Relaxed structures: Ca2Cd2O3S

In Ca2Cd2O3S, every Ca atom was replaced by Zn or Hg. Each began in the structure of Ca2Cd2O3S, and the atoms and the lattice relaxed within its symmetry.

Zn2Cd2O3S (P4/mmm), unstable to distortion according to a learned potential, relaxed in PBEsol (VASP):
{"group": "P4/mmm", "cell": {"a": 3.336, "c": 9.54}, "sites": [["Cd", "2g", 0, 0, 0.2278], ["O", "1a", 0, 0, 0], ["O", "2h", 0.5, 0.5, 0.221], ["S", "1b", 0, 0, 0.5], ["Zn", "1c", 0.5, 0.5, 0], ["Zn", "1d", 0.5, 0.5, 0.5]]}
